Relaxed structures: Mn3B4

Hydrostatic pressure was applied to Mn3B4. The atoms and the lattice relaxed at each pressure.

Mn3B4 (Immm), spin-polarized, relaxed in r2SCAN (VASP):
{"group": "Immm", "cell": {"a": 2.944, "b": 3.008, "c": 12.88}, "sites": [["B", "4i", 0, 0, 0.4334], ["B", "4j", 0, 0.5, 0.1415], ["Mn", "2a", 0, 0, 0], ["Mn", "4j", 0, 0.5, 0.3126]]}

Mn3B4 (Immm), at 4 GPa, spin-polarized, relaxed in r2SCAN (VASP):
{"group": "Immm", "cell": {"a": 2.931, "b": 2.986, "c": 12.817}, "sites": [["B", "4i", 0, 0, 0.4334], ["B", "4j", 0, 0.5, 0.1416], ["Mn", "2a", 0, 0, 0], ["Mn", "4j", 0, 0.5, 0.3125]]}

Mn3B4 (Immm), at 8 GPa, spin-polarized, relaxed in r2SCAN (VASP):
{"group": "Immm", "cell": {"a": 2.92, "b": 2.964, "c": 12.759}, "sites": [["B", "4i", 0, 0, 0.4334], ["B", "4j", 0, 0.5, 0.1417], ["Mn", "2a", 0, 0, 0], ["Mn", "4j", 0, 0.5, 0.3124]]}

Mn3B4 (Immm), at 16 GPa, spin-polarized, relaxed in r2SCAN (VASP):
{"group": "Immm", "cell": {"a": 2.9, "b": 2.925, "c": 12.653}, "sites": [["B", "4i", 0, 0, 0.4333], ["B", "4j", 0, 0.5, 0.1418], ["Mn", "2a", 0, 0, 0], ["Mn", "4j", 0, 0.5, 0.3123]]}
